Relaxed structures: Ti3Rh2Pt2

In Ti3Rh2Pt2, one Pt atom in 8 was replaced by Al, Fe or Zn. All runs used one cell of 28 atoms, in which the atoms and the lattice relaxed.

Ti3Rh2Pt2 (C2/m), relaxed in PBEsol:
{"group": "C2/m", "cell": {"a": 8.517, "b": 3.862, "c": 6.459, "beta": 103.68}, "sites": [["Pt", "4i", 0.1325, 0, 0.4171], ["Rh", "4i", 0.1977, 0.5, 0.1269], ["Ti", "2a", 0, 0, 0], ["Ti", "4i", 0.0975, 0.5, 0.7083]]}

Ti3Rh2Pt2 (C2/m), relaxed in r2SCAN+rVV10:
{"group": "C2/m", "cell": {"a": 8.51, "b": 3.878, "c": 6.514, "beta": 104.09}, "sites": [["Pt", "4i", 0.1312, 0, 0.4141], ["Rh", "4i", 0.1969, 0.5, 0.1253], ["Ti", "2a", 0, 0, 0], ["Ti", "4i", 0.0982, 0.5, 0.7083]]}

Ti3Rh2Pt2 (C2/m), relaxed in HSE06:
{"group": "C2/m", "cell": {"a": 8.462, "b": 3.896, "c": 6.548, "beta": 104.65}, "sites": [["Pt", "4i", 0.1293, 0, 0.4093], ["Rh", "4i", 0.1958, 0.5, 0.1228], ["Ti", "2a", 0, 0, 0], ["Ti", "4i", 0.1, 0.5, 0.7092]]}

Al substituting for Pt in Ti3Rh2Pt2 (C2/m), 1 in 8, relaxed in r2SCAN:
28
Lattice="1.5664 3.9353 -6.368 1.5664 -3.9353 -6.368 -8.426 0 0.0138" pbc="T T T"
Ti 3.017 0 -12.706
Rh 0.422 0 -11.956
Ti -2.219 0 -10.94
Al -4.711 0 -9.905
Pt -3.161 -1.894 -9.022
Pt 1.348 0 -9.013
Pt -3.161 1.894 -9.022
Ti -1.3 0 -8.27
Ti -5.604 -2.17 -8.146
Ti -5.604 2.17 -8.146
Rh 0.067 -1.94 -7.208
Rh -4.307 0 -7.18
Rh 0.067 1.94 -7.208
Ti -2.634 -1.857 -6.387
Ti -6.813 0 -6.392
Ti -2.634 1.857 -6.387
Rh -5.5 -2.068 -5.514
Rh -1.114 0 -5.539
Rh -5.5 2.068 -5.514
Ti 0.286 -1.916 -4.539
Ti -3.935 0 -4.503
Ti 0.286 1.916 -4.539
Pt -2.196 -1.982 -3.759
Pt -2.196 1.982 -3.759
Pt -6.407 0 -3.742
Pt -0.507 0 -2.639
Ti -2.996 0 -1.834
Rh -5.533 0 -0.71

Al substituting for Pt in Ti3Rh2Pt2 (C2/m), 1 in 8, relaxed in PBEsol:
28
Lattice="1.5094 3.8967 -6.2908 1.5094 -3.8967 -6.2908 -8.4151 0 -0.0591" pbc="T T T"
Ti 2.927 0 -12.555
Rh 0.339 0 -11.809
Ti -2.327 0 -10.839
Al -4.819 0 -9.835
Pt -3.244 -1.885 -8.977
Pt 1.184 0 -8.976
Pt -3.244 1.885 -8.977
Ti -1.415 0 -8.176
Ti -5.691 -2.105 -8.112
Ti -5.691 2.105 -8.112
Rh -0.002 -1.921 -7.151
Rh -0.002 1.921 -7.151
Rh -4.256 0 -7.108
Ti -6.839 0 -6.411
Ti -2.679 -1.904 -6.333
Ti -2.679 1.904 -6.333
Rh -5.49 -2.03 -5.484
Rh -1.214 0 -5.504
Rh -5.49 2.03 -5.484
Ti 0.265 -1.872 -4.504
Ti -3.942 0 -4.493
Ti 0.265 1.872 -4.504
Pt -2.212 -1.966 -3.703
Pt -6.42 0 -3.742
Pt -2.212 1.966 -3.703
Pt -0.527 0 -2.631
Ti -3.007 0 -1.857
Rh -5.617 0 -0.802

Al substituting for Pt in Ti3Rh2Pt2 (C2/m), 1 in 8, relaxed in r2SCAN+rVV10:
28
Lattice="1.5535 3.9207 -6.344 1.5535 -3.9207 -6.344 -8.4018 0 0.0027" pbc="T T T"
Ti 2.998 0 -12.657
Rh 0.402 0 -11.912
Ti -2.228 0 -10.904
Al -4.715 0 -9.875
Pt -3.166 -1.89 -8.997
Pt 1.313 0 -8.991
Pt -3.166 1.89 -8.997
Ti -1.321 0 -8.24
Ti -5.605 -2.157 -8.126
Ti -5.605 2.157 -8.126
Rh 0.055 -1.934 -7.188
Rh -4.293 0 -7.161
Rh 0.055 1.934 -7.188
Ti -2.635 -1.856 -6.365
Ti -6.802 0 -6.384
Ti -2.635 1.856 -6.365
Rh -5.475 -2.055 -5.497
Rh -1.123 0 -5.518
Rh -5.475 2.055 -5.497
Ti 0.287 -1.909 -4.524
Ti -3.921 0 -4.492
Ti 0.287 1.909 -4.524
Pt -2.189 -1.977 -3.739
Pt -6.391 0 -3.738
Pt -2.189 1.977 -3.739
Pt -0.511 0 -2.636
Ti -2.994 0 -1.834
Rh -5.533 0 -0.725

Al substituting for Pt in Ti3Rh2Pt2 (C2/m), 1 in 8, relaxed in HSE06:
28
Lattice="1.5868 3.9386 -6.3703 1.5868 -3.9386 -6.3703 -8.3732 0 0.0538" pbc="T T T"
Ti 3.039 0 -12.713
Rh 0.481 0 -11.954
Ti -2.132 0 -10.923
Al -4.607 0 -9.888
Pt -3.089 -1.892 -8.987
Pt 1.433 0 -8.971
Pt -3.089 1.892 -8.987
Ti -1.222 0 -8.258
Ti -5.517 -2.198 -8.105
Ti -5.517 2.198 -8.105
Rh 0.103 -1.937 -7.192
Rh -4.303 0 -7.185
Rh 0.103 1.937 -7.192
Ti -2.596 -1.825 -6.376
Ti -2.596 1.825 -6.376
Ti -6.748 0 -6.335
Rh -5.489 -2.072 -5.512
Rh -1.033 0 -5.505
Rh -5.489 2.072 -5.512
Ti 0.292 -1.945 -4.536
Ti -3.916 0 -4.487
Ti 0.292 1.945 -4.536
Pt -2.177 -1.974 -3.78
Pt -2.177 1.974 -3.78
Pt -6.365 0 -3.714
Pt -0.496 0 -2.62
Ti -2.966 0 -1.805
Rh -5.43 0 -0.648

Fe substituting for Pt in Ti3Rh2Pt2 (C2/m), 1 in 8, relaxed in r2SCAN:
28
Lattice="1.6029 3.9117 -6.3237 1.6029 -3.9117 -6.3237 -8.4304 0 0.0629" pbc="T T T"
Ti -5.198 0 -12.48
Rh 0.338 0 -11.882
Ti -2.37 0 -10.748
Fe -4.815 0 -10.146
Pt -3.109 -1.898 -8.958
Pt -3.109 1.898 -8.958
Pt 1.266 0 -8.917
Ti -5.532 -2.032 -8.106
Ti -1.282 0 -8.148
Ti -5.532 2.032 -8.106
Rh -4.165 0 -7.176
Rh 0.136 -1.969 -7.094
Rh 0.136 1.969 -7.094
Ti -2.603 -1.866 -6.283
Ti 1.59 0 -6.321
Ti -2.603 1.866 -6.283
Rh -5.358 -1.948 -5.48
Rh -5.358 1.948 -5.48
Rh -1.065 0 -5.441
Ti 0.362 -2.067 -4.446
Ti -3.927 0 -4.449
Ti 0.362 2.067 -4.446
Pt -2.163 -1.963 -3.657
Pt -6.408 0 -3.663
Pt -2.163 1.963 -3.657
Pt -0.452 0 -2.568
Ti -2.954 0 -1.812
Rh -5.568 0 -0.706

Fe substituting for Pt in Ti3Rh2Pt2 (C2/m), 1 in 8, relaxed in PBEsol:
28
Lattice="1.5585 3.8736 -6.24 1.5585 -3.8736 -6.24 -8.4416 0 0" pbc="T T T"
Ti -5.28 0 -12.391
Rh 0.281 0 -11.717
Ti -2.451 0 -10.646
Fe -4.882 0 -9.984
Pt -3.181 -1.886 -8.896
Pt 1.156 0 -8.851
Pt -3.181 1.886 -8.896
Ti -5.605 -1.968 -8.067
Ti -1.366 0 -8.063
Ti -5.605 1.968 -8.067
Rh -4.19 0 -7.113
Rh 0.085 -1.953 -7.023
Rh 0.085 1.953 -7.023
Ti -2.654 -1.876 -6.231
Ti 1.538 0 -6.243
Ti -2.654 1.876 -6.231
Rh -5.408 -1.929 -5.442
Rh -1.127 0 -5.395
Rh -5.408 1.929 -5.442
Ti 0.331 -2.022 -4.392
Ti -3.95 0 -4.424
Ti 0.331 2.022 -4.392
Pt -2.187 -1.941 -3.612
Pt -6.427 0 -3.644
Pt -2.187 1.941 -3.612
Pt -0.469 0 -2.569
Ti -2.967 0 -1.822
Rh -5.612 0 -0.77

Fe substituting for Pt in Ti3Rh2Pt2 (C2/m), 1 in 8, relaxed in r2SCAN+rVV10:
28
Lattice="1.5934 3.8973 -6.3016 1.5934 -3.8973 -6.3016 -8.4093 0 0.0554" pbc="T T T"
Ti -5.193 0 -12.449
Rh 0.33 0 -11.838
Ti -2.368 0 -10.717
Fe -4.804 0 -10.094
Pt -3.108 -1.894 -8.934
Pt 1.245 0 -8.892
Pt -3.108 1.894 -8.934
Ti -5.529 -2.019 -8.087
Ti -1.294 0 -8.122
Ti -5.529 2.019 -8.087
Rh -4.161 0 -7.162
Rh 0.128 -1.963 -7.073
Rh 0.128 1.963 -7.073
Ti -2.603 -1.859 -6.265
Ti 1.579 0 -6.3
Ti -2.603 1.859 -6.265
Rh -5.348 -1.942 -5.464
Rh -5.348 1.942 -5.464
Rh -1.064 0 -5.418
Ti 0.36 -2.059 -4.431
Ti -3.916 0 -4.436
Ti 0.36 2.059 -4.431
Pt -6.394 0 -3.655
Pt -2.159 -1.956 -3.644
Pt -2.159 1.956 -3.644
Pt -0.455 0 -2.563
Ti -2.952 0 -1.81
Rh -5.559 0 -0.716

Fe substituting for Pt in Ti3Rh2Pt2 (C2/m), 1 in 8, relaxed in HSE06:
28
Lattice="1.6181 3.914 -6.3488 1.6181 -3.914 -6.3488 -8.3374 0 0.107" pbc="T T T"
Ti -5.083 0 -12.48
Rh 0.358 0 -11.942
Ti -2.281 0 -10.762
Fe -4.703 0 -10.209
Pt -3.022 -1.898 -8.945
Pt 1.336 0 -8.912
Pt -3.022 1.898 -8.945
Ti -1.214 0 -8.158
Ti -5.429 -2.078 -8.083
Ti -5.429 2.078 -8.083
Rh -4.133 0 -7.191
Rh 0.169 -1.969 -7.108
Rh 0.169 1.969 -7.108
Ti -2.541 -1.837 -6.286
Ti 1.608 0 -6.336
Ti -2.541 1.837 -6.286
Rh -5.261 -1.954 -5.476
Rh -5.261 1.954 -5.476
Rh -0.978 0 -5.427
Ti 0.391 -2.119 -4.465
Ti 0.391 2.119 -4.465
Ti -3.869 0 -4.449
Pt -2.123 -1.966 -3.677
Pt -6.335 0 -3.662
Pt -2.123 1.966 -3.677
Pt -0.45 0 -2.549
Ti -2.927 0 -1.792
Rh -5.492 0 -0.667

Zn substituting for Pt in Ti3Rh2Pt2 (C2/m), 1 in 8, relaxed in r2SCAN:
28
Lattice="1.5757 3.9199 -6.3711 1.5757 -3.9199 -6.3711 -8.4315 0 0.0251" pbc="T T T"
Ti 3.081 0 -12.719
Rh 0.424 0 -11.96
Ti -2.265 0 -10.913
Zn -4.738 0 -9.956
Pt -3.134 -1.906 -9.008
Pt 1.303 0 -9.006
Pt -3.134 1.906 -9.008
Ti -1.292 0 -8.257
Ti -5.583 -2.12 -8.161
Ti -5.583 2.12 -8.161
Rh 0.083 -1.944 -7.195
Rh -4.267 0 -7.18
Rh 0.083 1.944 -7.195
Ti -2.629 -1.86 -6.378
Ti -6.824 0 -6.383
Ti -2.629 1.86 -6.378
Rh -5.473 -2.04 -5.523
Rh -1.099 0 -5.529
Rh -5.473 2.04 -5.523
Ti 0.29 -1.941 -4.532
Ti -3.938 0 -4.5
Ti 0.29 1.941 -4.532
Pt -2.194 -1.972 -3.755
Pt -2.194 1.972 -3.755
Pt -6.413 0 -3.741
Pt -0.493 0 -2.63
Ti -2.993 0 -1.835
Rh -5.551 0 -0.698

Zn substituting for Pt in Ti3Rh2Pt2 (C2/m), 1 in 8, relaxed in PBEsol:
28
Lattice="1.5227 3.8804 -6.2869 1.5227 -3.8804 -6.2869 -8.4316 0 -0.0453" pbc="T T T"
Ti 2.993 0 -12.558
Rh 0.361 0 -11.791
Ti -2.37 0 -10.798
Zn -4.844 0 -9.882
Pt -3.218 -1.891 -8.957
Pt 1.158 0 -8.958
Pt -3.218 1.891 -8.957
Ti -1.402 0 -8.154
Ti -5.667 -2.037 -8.117
Ti -5.667 2.037 -8.117
Rh 0.02 -1.919 -7.127
Rh -4.225 0 -7.101
Rh 0.02 1.919 -7.127
Ti -6.869 0 -6.379
Ti -2.679 -1.915 -6.319
Ti -2.679 1.915 -6.319
Rh -5.485 -2.005 -5.485
Rh -1.21 0 -5.492
Rh -5.485 2.005 -5.485
Ti 0.269 -1.889 -4.483
Ti -3.949 0 -4.487
Ti 0.269 1.889 -4.483
Pt -2.211 -1.953 -3.694
Pt -6.428 0 -3.719
Pt -2.211 1.953 -3.694
Pt -0.509 0 -2.616
Ti -3.002 0 -1.857
Rh -5.648 0 -0.798

Zn substituting for Pt in Ti3Rh2Pt2 (C2/m), 1 in 8, relaxed in r2SCAN+rVV10:
28
Lattice="1.5645 3.905 -6.3464 1.5645 -3.905 -6.3464 -8.4078 0 0.016" pbc="T T T"
Ti 3.064 0 -12.669
Rh 0.409 0 -11.913
Ti -2.271 0 -10.874
Zn -4.738 0 -9.925
Pt -3.137 -1.899 -8.983
Pt 1.278 0 -8.981
Pt -3.137 1.899 -8.983
Ti -1.307 0 -8.225
Ti -5.582 -2.104 -8.138
Ti -5.582 2.104 -8.138
Rh 0.075 -1.938 -7.172
Rh -4.255 0 -7.161
Rh 0.075 1.938 -7.172
Ti -2.628 -1.859 -6.356
Ti -6.815 0 -6.369
Ti -2.628 1.859 -6.356
Rh -5.452 -2.029 -5.502
Rh -1.108 0 -5.507
Rh -5.452 2.029 -5.502
Ti 0.292 -1.934 -4.514
Ti -3.925 0 -4.489
Ti 0.292 1.934 -4.514
Pt -2.187 -1.967 -3.735
Pt -6.396 0 -3.732
Pt -2.187 1.967 -3.735
Pt -0.495 0 -2.626
Ti -2.99 0 -1.836
Rh -5.55 0 -0.712

Zn substituting for Pt in Ti3Rh2Pt2 (C2/m), 1 in 8, relaxed in HSE06:
28
Lattice="1.5997 3.9262 -6.3905 1.5997 -3.9262 -6.3905 -8.3562 0 0.0755" pbc="T T T"
Ti 3.124 0 -12.757
Rh 0.487 0 -11.996
Ti -2.155 0 -10.933
Zn -4.604 0 -9.948
Pt -3.039 -1.919 -8.977
Pt 1.391 0 -8.985
Pt -3.039 1.919 -8.977
Ti -1.21 0 -8.267
Ti -5.477 -2.156 -8.131
Ti -5.477 2.156 -8.131
Rh 0.125 -1.949 -7.198
Rh -4.255 0 -7.197
Rh 0.125 1.949 -7.198
Ti -2.578 -1.823 -6.377
Ti -2.578 1.823 -6.377
Ti -6.741 0 -6.342
Rh -5.412 -2.045 -5.52
Rh -1.006 0 -5.506
Rh -5.412 2.045 -5.52
Ti 0.301 -1.979 -4.546
Ti -3.897 0 -4.487
Ti 0.301 1.979 -4.546
Pt -2.159 -1.974 -3.777
Pt -2.159 1.974 -3.777
Pt -6.361 0 -3.747
Pt -0.48 0 -2.609
Ti -2.964 0 -1.805
Rh -5.448 0 -0.632
